Crystal record: Ga4TeSeS2 (Ama2)

This crystal was built from In4TeSeS2 (Fmm2; itself made from InTe by substitution) by replacing In by Ga, then rearranging the S and Te atoms into a pattern of space group Ama2.

Structure relaxed by r2SCAN in the program VASP. Also run on that structure: mBJ (VASP). Relaxed separately: PBEsol (GPAW).

Computing times, on virtual CPUs of a shared server
Method | k-points | One run
r2SCAN (VASP) | 4×3×3 | not given
r2SCAN (GPAW) | 4×3×3 | 8 min on 8 CPUs
PBEsol (GPAW) | 4×3×3 | 2.8 min on 2 CPUs
mBJ (VASP) | 4×3×3 | not given
One run is the wall time to compute the 16-atom cell from scratch, at fixed geometry with those k-points, plus any analysis of its bands, orbitals and charges, which differs between methods.

A machine-learned potential finds that this structure, once disturbed, distorts and gains at least 27 meV per atom. Spin-orbit coupling is left out of the properties listed below, though the crystal holds Te. The formation energy's elemental references include the S8 molecule.

Method | Band gap (eV) | Formation energy (eV/atom) | Volume per atom (Å³) | Harmonic-mean electron mass (m_e)
r2SCAN | 0.36 | −0.428 | 24.02 | 0.458
mBJ | 0.53 | n/a | n/a | 0.503
PBEsol | 0.00 | −0.392 | 22.30 | n/a

In r2SCAN the gap is nearly direct in this ordered cell; the valence edge is mainly Ga s, S p and Te p; the conduction edge is mainly Ga p.

At 0 K, the machine-learned potential MACE-MPA-0 finds it unstable, with imaginary vibration at the zone centre (down to 65i cm⁻¹). In r2SCAN another ordering, of space group Amm2, lies 4 meV/atom lower.

data_Ga4TeSeS2
_symmetry_space_group_name_H-M 'Ama2'
_symmetry_Int_Tables_number 40
_cell_length_a 6.244
_cell_length_b 11.2
_cell_length_c 10.99
_cell_angle_alpha 90
_cell_angle_beta 90
_cell_angle_gamma 90
loop_
_atom_site_label
_atom_site_fract_x
_atom_site_fract_y
_atom_site_fract_z
S1 0.75 0.0882 0.2488
Te1 0.25 0.0765 0.7521
Se1 0.25 0.2375 0.0786
Ga1 0 0 0.4934
Ga2 0 0 0.018
Ga3 0.0055 0.2378 0.2512
S2 0.25 0.2309 0.4067